Relaxed structures: CdCN2

In CdCN2, a fraction x of the Cd atoms was replaced by Zn. Every composition used one cell of 16 atoms with 4 of these sites, and the atoms and the lattice relaxed.

ZnCd3C4N8 (R-3m), relaxed in PBEsol (VASP):
{"group": "R-3m", "cell": {"a": 6.922, "c": 14.368}, "sites": [["C", "3b", 0, 0, 0.5], ["C", "9d", 0, 0.5, 0.5], ["Cd", "9e", 0, 0.5, 0], ["N", "6c", 0, 0, 0.4143], ["N", "18h", 0.0205, 0.5103, 0.5856], ["Zn", "3a", 0, 0, 0]]}

ZnCdC2N4 (P2/m), relaxed in r2SCAN (VASP):
{"group": "P2/m", "cell": {"a": 5.157, "b": 3.393, "c": 5.908, "beta": 112.81}, "sites": [["C", "1e", 0.5, 0.5, 0], ["C", "1g", 0.5, 0, 0.5], ["Cd", "1f", 0, 0.5, 0.5], ["N", "2m", 0.2432, 0, 0.3902], ["N", "2n", 0.242, 0.5, 0.9311], ["Zn", "1a", 0, 0, 0]]}

ZnCdC2N4 (P2/m), relaxed in PBEsol (VASP):
{"group": "P2/m", "cell": {"a": 5.145, "b": 3.376, "c": 5.876, "beta": 112.78}, "sites": [["C", "1e", 0.5, 0.5, 0], ["C", "1g", 0.5, 0, 0.5], ["Cd", "1f", 0, 0.5, 0.5], ["N", "2m", 0.2414, 0, 0.3903], ["N", "2n", 0.2404, 0.5, 0.9309], ["Zn", "1a", 0, 0, 0]]}

Zn3CdC4N8 (R-3m), relaxed in PBEsol (VASP):
{"group": "R-3m", "cell": {"a": 6.612, "c": 14.113}, "sites": [["C", "3b", 0, 0, 0.5], ["C", "9d", 0, 0.5, 0.5], ["Cd", "3a", 0, 0, 0], ["N", "6c", 0, 0, 0.4124], ["N", "18h", 0.0201, 0.51, 0.4129], ["Zn", "9e", 0, 0.5, 0]]}
